Relaxed structures: NbPd14Ag

One point defect at a time was put into NbPd14Ag: Pd vacancy (site 3 of 5); Nb-on-Pd antisite (site 5 of 5). The perfect cell has 32 atoms. Its lattice was held, and the atoms relaxed.

NbPd14Ag (P4/mmm), relaxed in r2SCAN:
{"group": "P4/mmm", "cell": {"a": 5.594, "c": 7.748}, "sites": [["Ag", "1c", 0.5, 0.5, 0], ["Nb", "1a", 0, 0, 0], ["Pd", "1b", 0, 0, 0.5], ["Pd", "1d", 0.5, 0.5, 0.5], ["Pd", "2e", 0, 0.5, 0.5], ["Pd", "2f", 0, 0.5, 0], ["Pd", "8r", 0.2455, 0.2455, 0.2467]]}

NbPd14Ag (P4/mmm), relaxed in PBEsol:
{"group": "P4/mmm", "cell": {"a": 5.533, "c": 7.724}, "sites": [["Ag", "1c", 0.5, 0.5, 0], ["Nb", "1a", 0, 0, 0], ["Pd", "1b", 0, 0, 0.5], ["Pd", "1d", 0.5, 0.5, 0.5], ["Pd", "2e", 0, 0.5, 0.5], ["Pd", "2f", 0, 0.5, 0], ["Pd", "8r", 0.2463, 0.2463, 0.2477]]}

NbPd14Ag (P4/mmm), relaxed in r2SCAN+SOC:
{"group": "P4/mmm", "cell": {"a": 5.593, "c": 7.746}, "sites": [["Ag", "1c", 0.5, 0.5, 0], ["Nb", "1a", 0, 0, 0], ["Pd", "1b", 0, 0, 0.5], ["Pd", "1d", 0.5, 0.5, 0.5], ["Pd", "2e", 0, 0.5, 0.5], ["Pd", "2f", 0, 0.5, 0], ["Pd", "8r", 0.2456, 0.2456, 0.2468]]}

A neutral Pd vacancy (site 3 of 5) in NbPd14Ag (P4/mmm), 32-atom cell, relaxed in r2SCAN:
{"group": "Fmmm", "cell": {"a": 11.187, "b": 11.187, "c": 15.497}, "sites": [["Ag", "8c", 0, 0.25, 0.25], ["Nb", "8d", 0.25, 0, 0.25], ["Pd", "4b", 0, 0, 0.5], ["Pd", "8e", 0.25, 0.25, 0], ["Pd", "8f", 0.25, 0.25, 0.25], ["Pd", "8g", 0.2468, 0, 0], ["Pd", "8h", 0, 0.2497, 0.5], ["Pd", "8i", 0, 0, 0.2495], ["Pd", "32p", 0.1254, 0.1219, 0.1249], ["Pd", "32p", 0.1282, 0.1226, 0.3737]]}

A neutral Pd vacancy (site 3 of 5) in NbPd14Ag (P4/mmm), 32-atom cell, relaxed in PBEsol:
{"group": "Fmmm", "cell": {"a": 11.067, "b": 11.067, "c": 15.447}, "sites": [["Ag", "8c", 0, 0.25, 0.25], ["Nb", "8d", 0.25, 0, 0.25], ["Pd", "4b", 0, 0, 0.5], ["Pd", "8e", 0.25, 0.25, 0], ["Pd", "8f", 0.25, 0.25, 0.25], ["Pd", "8g", 0.2466, 0, 0], ["Pd", "8h", 0, 0.2497, 0], ["Pd", "8i", 0, 0, 0.2495], ["Pd", "32p", 0.1251, 0.1223, 0.1245], ["Pd", "32p", 0.1277, 0.123, 0.3742]]}

A neutral Pd vacancy (site 3 of 5) in NbPd14Ag (P4/mmm), 32-atom cell, relaxed in r2SCAN+SOC:
{"group": "Fmmm", "cell": {"a": 11.186, "b": 11.186, "c": 15.493}, "sites": [["Ag", "8c", 0, 0.25, 0.25], ["Nb", "8d", 0.25, 0, 0.25], ["Pd", "4b", 0, 0, 0.5], ["Pd", "8e", 0.25, 0.25, 0], ["Pd", "8f", 0.25, 0.25, 0.25], ["Pd", "8g", 0.247, 0, 0], ["Pd", "8h", 0, 0.2494, 0.5], ["Pd", "8i", 0, 0, 0.2495], ["Pd", "32p", 0.1253, 0.1219, 0.1249], ["Pd", "32p", 0.1282, 0.1227, 0.3736]]}

A neutral Nb-on-Pd antisite (site 5 of 5) in NbPd14Ag (P4/mmm), 32-atom cell, relaxed in r2SCAN:
32
Lattice="-5.5935 5.5935 0 -5.5935 -5.5935 0 5.5935 0 7.7485" pbc="T T T"
Pd -5.522 -2.9 0.031
Pd -2.809 0.009 0.002
Pd -8.494 0.072 0.031
Pd -5.584 2.785 0.002
Ag -2.791 2.803 0.034
Pd -6.951 -1.358 1.862
Pd -4.192 -1.41 1.926
Pd -1.367 -1.367 1.895
Pd -1.304 1.348 1.915
Pd -7.003 1.402 1.926
Pd -4.236 1.357 1.906
Pd -4.246 4.289 1.915
Nb -4.166 -4.166 2.168
Pd -2.795 2.799 3.831
Pd -5.592 -2.8 3.856
Pd -2.782 -2.782 3.868
Pd 0.008 -2.783 3.868
Pd -8.393 0.002 3.856
Pd -5.592 0.002 3.861
Pd -2.783 0.008 3.868
Pd 0.005 0.005 3.879
Pd -1.381 -4.203 5.83
Pd -4.203 -1.381 5.83
Pd 1.356 -1.392 5.842
Pd -4.216 1.378 5.801
Pd -1.392 1.356 5.842
Pd 1.38 1.38 5.842
Pd -1.394 4.2 5.81
Pd -1.382 -1.382 5.901
Nb -0.084 5.51 7.589
Nb -0.001 -0.001 7.71
Ag -2.779 2.814 7.73

A neutral Nb-on-Pd antisite (site 5 of 5) in NbPd14Ag (P4/mmm), 32-atom cell, relaxed in PBEsol:
32
Lattice="-5.5333 5.5333 0 -5.5333 -5.5333 0 5.5333 0 7.7235" pbc="T T T"
Pd -5.475 -2.848 0.023
Pd -2.781 0.009 0.003
Pd -8.382 0.058 0.023
Pd -5.524 2.753 0.003
Ag -2.76 2.773 0.026
Pd -6.887 -1.354 1.876
Pd -4.149 -1.391 1.924
Pd -1.358 -1.358 1.9
Pd -1.3 1.341 1.91
Pd -6.925 1.385 1.924
Pd -4.179 1.354 1.908
Pd -4.193 4.233 1.91
Nb -4.117 -4.117 2.131
Pd -5.536 -2.768 3.849
Pd -8.301 -0.002 3.849
Pd -2.766 2.767 3.829
Pd -2.756 -2.756 3.858
Pd -5.53 0.003 3.853
Pd -2.756 0.009 3.855
Pd 0.006 0.006 3.862
Pd -5.525 2.777 3.855
Pd -1.37 -4.155 5.806
Pd -4.155 -1.37 5.806
Pd 1.349 -1.378 5.813
Pd -1.378 1.349 5.813
Pd -4.168 1.365 5.785
Pd 1.367 1.367 5.816
Pd -1.38 4.153 5.793
Pd -1.37 -1.37 5.858
Nb -0.079 5.454 7.585
Nb -0.006 -0.006 7.698
Ag -2.752 2.781 7.709

A neutral Nb-on-Pd antisite (site 5 of 5) in NbPd14Ag (P4/mmm), 32-atom cell, relaxed in r2SCAN+SOC:
32
Lattice="-5.5931 5.5931 0 -5.5931 -5.5931 0 5.5931 0 7.7465" pbc="T T T"
Pd -5.522 -2.9 0.03
Pd -2.81 0.008 0.002
Pd -8.493 0.071 0.03
Pd -5.585 2.784 0.002
Ag -2.791 2.802 0.033
Pd -6.951 -1.358 1.86
Pd -4.192 -1.41 1.926
Pd -1.368 -1.368 1.895
Pd -1.304 1.348 1.913
Pd -7.003 1.401 1.926
Pd -4.234 1.359 1.907
Pd -4.245 4.289 1.913
Nb -4.165 -4.165 2.167
Pd -2.794 2.799 3.831
Pd -5.592 -2.799 3.855
Pd -2.782 -2.782 3.869
Pd 0.008 -2.783 3.865
Pd -8.392 0.001 3.855
Pd -5.591 0.002 3.859
Pd -2.783 0.008 3.865
Pd 0.005 0.005 3.878
Pd -1.38 -4.204 5.829
Pd -4.204 -1.38 5.829
Pd 1.357 -1.392 5.841
Pd -4.214 1.379 5.798
Pd -1.392 1.357 5.841
Pd 1.38 1.38 5.841
Pd -1.394 4.199 5.809
Pd -1.382 -1.382 5.897
Nb -0.081 5.512 7.59
Nb -0.002 -0.002 7.711
Ag -2.779 2.814 7.729
